Relaxed structures: IrPdGe

In IrPdGe, every Ir atom was replaced by Co, Ni or Ru. Each began in the structure of IrPdGe, and the atoms and the lattice relaxed within its symmetry.

IrPdGe (P4/nmm), relaxed in LDA (GPAW):
{"group": "P4/nmm", "origin": 2, "cell": {"a": 3.811, "c": 6.207}, "sites": [["Ge", "2c", 0.25, 0.25, 0.7489], ["Ir", "2a", 0.25, 0.75, 0], ["Pd", "2c", 0.25, 0.25, 0.3684]]}

RuPdGe (P4/nmm), unstable to distortion according to a learned potential, relaxed in r2SCAN (VASP):
{"group": "P4/nmm", "origin": 2, "cell": {"a": 3.811, "c": 6.329}, "sites": [["Ge", "2c", 0.25, 0.25, 0.7457], ["Pd", "2c", 0.25, 0.25, 0.3618], ["Ru", "2a", 0.25, 0.75, 0]]}

RuPdGe (P4/nmm), unstable to distortion according to a learned potential, relaxed in PBEsol (VASP):
{"group": "P4/nmm", "origin": 2, "cell": {"a": 3.796, "c": 6.248}, "sites": [["Ge", "2c", 0.25, 0.25, 0.7407], ["Pd", "2c", 0.25, 0.25, 0.3515], ["Ru", "2a", 0.25, 0.75, 0]]}

RuPdGe (P4/nmm), unstable to distortion according to a learned potential, relaxed in LDA (GPAW):
{"group": "P4/nmm", "origin": 2, "cell": {"a": 3.78, "c": 6.157}, "sites": [["Ge", "2c", 0.25, 0.25, 0.74], ["Pd", "2c", 0.25, 0.25, 0.3489], ["Ru", "2a", 0.25, 0.75, 0]]}

CoPdGe (P4/nmm), held on the lattice of IrPdGe, spin-polarized, relaxed in r2SCAN (VASP):
{"group": "P4/nmm", "origin": 2, "cell": {"a": 3.888, "c": 6.261}, "sites": [["Co", "2a", 0.25, 0.75, 0], ["Ge", "2c", 0.25, 0.25, 0.7618], ["Pd", "2c", 0.25, 0.25, 0.3567]]}

CoPdGe (P4/nmm), held on the lattice of IrPdGe, spin-polarized, relaxed in PBEsol (VASP):
{"group": "P4/nmm", "origin": 2, "cell": {"a": 3.845, "c": 6.257}, "sites": [["Co", "2a", 0.25, 0.75, 0], ["Ge", "2c", 0.25, 0.25, 0.7687], ["Pd", "2c", 0.25, 0.25, 0.3599]]}
